Relaxed structures: InGaAl3N5

In InGaAl3N5, one Al atom in 9 (site 2 of 3) was replaced by Si, Zn or Ge. All runs used one cell of 30 atoms, in which the atoms and the lattice relaxed.

Si substituting for Al (site 2 of 3) in InGaAl3N5 (Cm), 1 in 9, relaxed in r2SCAN:
30
Lattice="5.277 -4.7644 -0.0034 5.277 4.7644 -0.0034 -3.8421 0 6.8612" pbc="T T T"
Al 5.321 -1.573 0.095
Al 0.044 -0.015 0.098
Al 5.298 1.588 0.127
N 5.904 -3.176 1.088
N 5.782 -0.001 1.089
N 5.782 3.177 1.089
Al 2.41 -1.584 1.276
Al 7.687 -0.004 1.272
Si 2.42 1.588 1.284
N 2.901 0.099 2.123
N 2.901 3.078 2.123
N 2.95 -3.176 2.16
Al 4.753 -3.176 2.692
Al 4.744 0.017 2.686
Al 4.744 3.159 2.686
N 5.033 -1.582 3.68
N -0.244 -0.006 3.684
N 5.048 1.588 3.695
In 1.909 -3.176 4.075
In 1.889 0.001 4.087
In 1.889 3.175 4.087
N 2.442 -1.586 5.379
N -2.835 -0.002 5.383
N 2.409 1.588 5.398
Ga 4.346 -1.569 5.525
Ga -0.931 -0.019 5.528
Ga 4.344 1.588 5.527
N -0.376 -1.593 6.557
N 4.901 0.005 6.553
N -0.459 1.588 6.634

Si substituting for Al (site 2 of 3) in InGaAl3N5 (Cm), 1 in 9, relaxed in PBEsol:
30
Lattice="5.2791 -4.7688 -0.0018 5.2791 4.7688 -0.0018 -3.8416 0 6.8496" pbc="T T T"
Al 5.322 -1.575 0.094
Al 0.043 -0.015 0.095
Al 5.298 1.59 0.127
N 5.906 -3.179 1.084
N 5.784 -0.001 1.086
N 5.784 3.18 1.086
Al 2.41 -1.586 1.277
Al 7.689 -0.004 1.276
Si 2.419 1.59 1.288
N 2.9 0.097 2.131
N 2.9 3.082 2.131
N 2.95 -3.179 2.164
Al 4.76 -3.179 2.689
Al 4.749 0.016 2.686
Al 4.749 3.163 2.686
N 5.043 -1.586 3.68
N -0.236 -0.004 3.682
N 5.058 1.59 3.694
In 1.909 -3.179 4.066
In 1.889 0.003 4.08
In 1.889 3.177 4.08
N 2.445 -1.586 5.359
N -2.834 -0.004 5.36
N 2.412 1.59 5.382
Ga 4.35 -1.571 5.519
Ga -0.929 -0.019 5.521
Ga 4.347 1.59 5.521
N -0.377 -1.595 6.544
N 4.902 0.005 6.542
N -0.46 1.59 6.623

Si substituting for Al (site 2 of 3) in InGaAl3N5 (Cm), 1 in 9, relaxed in r2SCAN+rVV10:
30
Lattice="5.2673 -4.7554 -0.0031 5.2673 4.7554 -0.0031 -3.8347 0 6.8498" pbc="T T T"
Al 5.311 -1.57 0.095
Al 0.044 -0.015 0.098
Al 5.288 1.585 0.126
N 5.892 -3.17 1.087
N 5.771 -0.001 1.087
N 5.771 3.171 1.087
Al 2.405 -1.581 1.274
Al 7.673 -0.004 1.27
Si 2.415 1.585 1.282
N 2.895 0.098 2.12
N 2.895 3.073 2.12
N 2.944 -3.17 2.157
Al 4.746 -3.17 2.688
Al 4.735 0.017 2.682
Al 4.735 3.153 2.682
N 5.024 -1.58 3.676
N -0.243 -0.005 3.679
N 5.038 1.585 3.69
In 1.906 -3.17 4.067
In 1.886 0 4.079
In 1.886 3.17 4.079
N 2.438 -1.583 5.371
N -2.829 -0.002 5.374
N 2.405 1.585 5.388
Ga 4.339 -1.566 5.516
Ga -0.928 -0.019 5.519
Ga 4.336 1.585 5.518
N -0.375 -1.59 6.545
N 4.892 0.005 6.542
N -0.457 1.585 6.622

Zn substituting for Al (site 2 of 3) in InGaAl3N5 (Cm), 1 in 9, relaxed in r2SCAN:
30
Lattice="5.3323 -4.7817 -0.0024 5.3323 4.7817 -0.0024 -3.8811 0 6.8354" pbc="T T T"
Al 5.344 -1.597 0.116
Al 0.012 0.003 0.118
Al 5.373 1.594 0.101
N 5.721 -3.188 1.064
N 5.843 0.002 1.069
N 5.843 3.186 1.069
Al 2.424 -1.602 1.282
Al 7.757 0.008 1.28
Zn 2.403 1.594 1.284
N 2.925 -3.188 2.201
N 2.984 -0.1 2.238
N 2.984 3.287 2.238
Al 4.759 -3.188 2.674
Al 4.794 -0.006 2.67
Al 4.794 3.194 2.67
N 5.144 -1.6 3.675
N -0.188 0.006 3.677
N 5.131 1.594 3.667
In 1.91 -3.188 4.073
In 1.922 0.001 4.064
In 1.922 3.186 4.064
N 2.494 1.594 5.348
N 2.471 -1.6 5.366
N -2.861 0.006 5.368
Ga 4.405 -1.598 5.503
Ga -0.928 0.004 5.506
Ga 4.418 1.594 5.495
N -0.321 1.594 6.436
N -0.406 -1.589 6.514
N 4.927 -0.005 6.512

Zn substituting for Al (site 2 of 3) in InGaAl3N5 (Cm), 1 in 9, relaxed in PBEsol:
30
Lattice="5.331 -4.7848 -0.0024 5.331 4.7848 -0.0024 -3.8802 0 6.8341" pbc="T T T"
Al 5.342 -1.597 0.114
Al 0.011 0.002 0.117
Al 5.367 1.595 0.101
N 5.729 -3.19 1.062
N 5.84 0.002 1.068
N 5.84 3.188 1.068
Al 2.423 -1.601 1.282
Al 7.754 0.006 1.28
Zn 2.404 1.595 1.285
N 2.925 -3.19 2.201
N 2.98 -0.091 2.237
N 2.98 3.281 2.237
Al 4.763 -3.19 2.676
Al 4.794 -0.005 2.673
Al 4.794 3.195 2.673
N 5.146 -1.6 3.678
N -0.185 0.005 3.68
N 5.135 1.595 3.671
In 1.911 -3.19 4.071
In 1.922 0.001 4.063
In 1.922 3.189 4.063
N 2.491 1.595 5.342
N 2.47 -1.6 5.359
N -2.861 0.005 5.361
Ga 4.403 -1.6 5.502
Ga -0.928 0.005 5.505
Ga 4.417 1.595 5.495
N -0.331 1.595 6.437
N -0.407 -1.59 6.51
N 4.924 -0.005 6.508

Zn substituting for Al (site 2 of 3) in InGaAl3N5 (Cm), 1 in 9, relaxed in r2SCAN+rVV10:
30
Lattice="5.3231 -4.7733 -0.0038 5.3231 4.7733 -0.0038 -3.8762 0 6.823" pbc="T T T"
Al 5.335 -1.594 0.115
Al 0.012 0.002 0.118
Al 5.364 1.591 0.099
N 5.712 -3.182 1.062
N 5.832 0.002 1.066
N 5.832 3.18 1.066
Al 2.419 -1.599 1.278
Al 7.743 0.008 1.274
Zn 2.4 1.591 1.279
N 2.919 -3.182 2.195
N 2.976 -0.098 2.231
N 2.976 3.28 2.231
Al 4.75 -3.182 2.669
Al 4.784 -0.005 2.663
Al 4.784 3.187 2.663
N 5.133 -1.596 3.667
N -0.19 0.005 3.671
N 5.121 1.591 3.658
In 1.906 -3.182 4.064
In 1.917 0.002 4.055
In 1.917 3.18 4.055
N 2.489 1.591 5.337
N 2.466 -1.597 5.355
N -2.857 0.006 5.359
Ga 4.396 -1.595 5.491
Ga -0.927 0.004 5.495
Ga 4.41 1.591 5.482
N -0.323 1.591 6.424
N -0.406 -1.586 6.501
N 4.917 -0.005 6.497

Ge substituting for Al (site 2 of 3) in InGaAl3N5 (Cm), 1 in 9, relaxed in r2SCAN:
30
Lattice="5.3118 -4.7913 -0.0056 5.3118 4.7913 -0.0056 -3.8703 0 6.8775" pbc="T T T"
Al 5.332 -1.575 0.088
Al 0.021 -0.022 0.094
Al 5.358 1.597 0.113
N 5.832 -3.194 1.075
N 5.822 0 1.083
N 5.822 3.194 1.083
Al 2.423 -1.612 1.276
Al 7.735 0.015 1.271
Ge 2.427 1.597 1.287
N 2.951 -3.194 2.177
N 2.943 0.011 2.177
N 2.943 3.183 2.177
Al 4.76 -3.194 2.706
Al 4.79 0.005 2.692
Al 4.79 3.189 2.692
N 5.077 -1.594 3.684
N -0.235 -0.003 3.69
N 5.088 1.597 3.688
In 1.916 -3.194 4.095
In 1.9 0.003 4.117
In 1.9 3.191 4.117
N 2.454 -1.601 5.4
N -2.858 0.004 5.405
N 2.454 1.597 5.409
Ga 4.369 -1.573 5.517
Ga -0.943 -0.024 5.523
Ga 4.384 1.597 5.528
N -0.394 -1.598 6.563
N 4.918 0.001 6.558
N -0.404 1.597 6.564

Ge substituting for Al (site 2 of 3) in InGaAl3N5 (Cm), 1 in 9, relaxed in PBEsol:
30
Lattice="5.3124 -4.7945 -0.0039 5.3124 4.7945 -0.0039 -3.8686 0 6.869" pbc="T T T"
Al 5.331 -1.576 0.088
Al 0.018 -0.022 0.092
Al 5.356 1.598 0.112
N 5.831 -3.196 1.073
N 5.821 0 1.081
N 5.821 3.196 1.081
Al 2.421 -1.613 1.278
Al 7.733 0.015 1.274
Ge 2.425 1.598 1.288
N 2.95 -3.196 2.183
N 2.941 0.012 2.186
N 2.941 3.185 2.186
Al 4.765 -3.196 2.706
Al 4.795 0.005 2.694
Al 4.795 3.191 2.694
N 5.089 -1.596 3.686
N -0.223 -0.002 3.69
N 5.097 1.598 3.691
In 1.916 -3.196 4.089
In 1.902 0 4.111
In 1.902 3.196 4.111
N 2.457 -1.603 5.385
N -2.855 0.004 5.389
N 2.454 1.598 5.391
Ga 4.373 -1.575 5.514
Ga -0.939 -0.023 5.518
Ga 4.384 1.598 5.524
N 4.916 0.001 6.549
N -0.396 -1.599 6.553
N -0.405 1.598 6.555

Ge substituting for Al (site 2 of 3) in InGaAl3N5 (Cm), 1 in 9, relaxed in r2SCAN+rVV10:
30
Lattice="5.3003 -4.7803 -0.0041 5.3003 4.7803 -0.0041 -3.8601 0 6.865" pbc="T T T"
Al 5.321 -1.571 0.089
Al 0.02 -0.022 0.094
Al 5.346 1.593 0.114
N 5.819 -3.187 1.075
N 5.809 0 1.083
N 5.809 3.187 1.083
Al 2.417 -1.608 1.274
Al 7.717 0.015 1.27
Ge 2.42 1.593 1.285
N 2.945 -3.187 2.175
N 2.936 0.011 2.176
N 2.936 3.176 2.176
Al 4.752 -3.187 2.703
Al 4.781 0.005 2.69
Al 4.781 3.182 2.69
N 5.069 -1.591 3.681
N -0.231 -0.003 3.685
N 5.078 1.593 3.685
In 1.912 -3.187 4.087
In 1.898 0.002 4.109
In 1.898 3.185 4.109
N 2.451 -1.597 5.39
N -2.849 0.004 5.394
N 2.449 1.593 5.399
Ga 4.363 -1.57 5.51
Ga -0.938 -0.024 5.514
Ga 4.376 1.593 5.52
N 4.909 0.001 6.547
N -0.392 -1.594 6.551
N -0.401 1.593 6.552
